Computed properties of Pt2Nb2MoWS12 (C2)

Pt2Nb2MoWS12 was derived from PtSnMoS6 (P312; itself made from SnS2 by substitution) by replacing 50% of the Mo by W in an ordered pattern, then replacing Sn by Nb.

The geometry is from rev-vdW-DF2 (VASP, 450 eV cutoff) under symmetry constraints.

Computing times, on virtual CPUs of a shared Intel Xeon server
Method | k-points | One run
rev-vdW-DF2 (VASP) | 5×5×5 | not given
r2SCAN+rVV10 (VASP) | 5×5×5 | not given
HSE06 (VASP) | 3×3×3 | not given
PBEsol+DMFT (w2dynamics) | 6×4×4 | 18 min on 16 CPUs
One run is the wall time to compute the 18-atom cell from scratch, at fixed geometry with those k-points, plus any analysis of its bands, orbitals and charges, which differs between methods. DMFT's k-points and times are for primitive cells, which can have fewer atoms, and one run covers its bands and all the iterations of its loop.

A machine-learned potential finds that this structure, once disturbed, distorts and gains at least 36 meV per atom. The formation energy's elemental references include the S8 molecule. The density of states is a broadened average over interpolated bands, and can be 20% or more from the value at the Fermi level itself.

The crystal is monoclinic (C2). Its primitive cell in POSCAR format:
Pt2Nb2MoWS12
1.0
5.9106 0 -0.0698
-3.0329 5.0595 5.6658
-3.0329 -5.0595 5.6658
S W Mo Nb Pt
12 1 1 2 2
Direct
0.953 0.2791 0.9609
0.467 0.8216 0.4589
0.533 0.5411 0.1784
0.047 0.0391 0.7209
0.462 0.442 0.7807
0.9617 0.9636 0.3154
0.0383 0.6846 0.0364
0.538 0.2193 0.558
0.4668 0.154 0.1382
0.9668 0.6194 0.6223
0.0332 0.3777 0.3806
0.5332 0.8618 0.846
0.5 0.1327 0.8673
0 0.6784 0.3216
0 0.9639 0.0361
0.5 0.5403 0.4597
0 0.3282 0.6718
0.5 0.8529 0.1471

Property | rev-vdW-DF2
Formation energy (eV/atom) | −0.685
Volume per atom (Å³) | 18.71
Density of states within 0.4 eV of E_F (states/eV per atom) | 0.50

It has no band gap in rev-vdW-DF2. Dynamical mean-field theory (PBEsol+DMFT in w2dynamics; U = 3.2 eV and J = 0.53 eV on Mo d; U = 3 eV and J = 0.48 eV on Nb d; a static U of 3 eV on S p) describes the paramagnet at 600 K. Such results depend on U and J, and some true Mott insulators stay metals. The paramagnet is a Fermi liquid. It has a mass enhancement of 1.1 and no large unscreened d moment.